Pd4Ag4AlGa (Cmmm)

Pd4Ag4AlGa was built from Pd2Ag2Al (I4/mmm) by replacing 50% of the Al by Ga in an ordered pattern.

Method
PBEsol: plane-wave DFT (our DFT code), gave the structure
HSE06: hybrid DFT (our DFT code), relaxed for itself
PET-OMAD-S: machine-learned potential, relaxed for itself
r2SCAN-L: meta-GGA DFT (VASP), relaxed for itself

Computing times, on virtual CPUs of a shared AMD EPYC server
Method | k-points | One run
PBEsol (our DFT code) | 7×8×7 | 53 s on 1 CPU
r2SCAN-L (VASP) | 7×8×7 | not given
r2SCAN (our DFT code) | 7×8×7 | 58 s on 1 CPU
HSE06 (our DFT code) | 7×8×7 | 48 s on 12 CPUs
PET-OMAD-S | n/a | under 1 s on 1 CPU
One run is the wall time to compute the 10-atom cell from scratch, at fixed geometry with those k-points, plus any analysis of its bands, orbitals and charges, which differs between methods.

HSE06 tends to make a metal's bands too wide and its moments too large, so a GGA is often nearer to measurement. r2SCAN-L is an orbital-free form of r2SCAN, which takes the density's Laplacian in place of the kinetic energy density. The density of states is a broadened average over interpolated bands, and can be 20% or more from the value at the Fermi level itself.

Properties
Property | PBEsol | HSE06 | PET-OMAD-S | r2SCAN-L
Formation energy (eV/atom) | −0.429 | −0.535 | −0.426 | −0.398
Volume per atom (Å³) | 15.16 | 15.74 | 15.15 | 15.88
Bulk modulus (GPa) | 148 | n/a | 138 | n/a
Density of states within 0.4 eV of E_F (states/eV per atom) | 0.27 | 0.23 | n/a | 0.28
Shear modulus (GPa) | 52 | n/a | 45 | n/a
Debye temperature from elasticity (K) | 301 | n/a | 281 | n/a

It has no band gap in PBEsol. It has none in HSE06 either.

Stability
At 0 K, PBEsol finds no imaginary vibration at the zone centre.

Structure
data_Pd4Ag4AlGa
_symmetry_space_group_name_H-M 'Cmmm'
_symmetry_Int_Tables_number 65
_cell_length_a 4.08
_cell_length_b 18.268
_cell_length_c 4.068
_cell_angle_alpha 90
_cell_angle_beta 90
_cell_angle_gamma 90
loop_
_atom_site_label
_atom_site_fract_x
_atom_site_fract_y
_atom_site_fract_z
Ga1 0 0 0
Al1 0 0.5 0.5
Pd1 0 0.4141 0
Pd2 0 0.0858 0.5
Ag1 0 0.195 0
Ag2 0 0.3048 0.5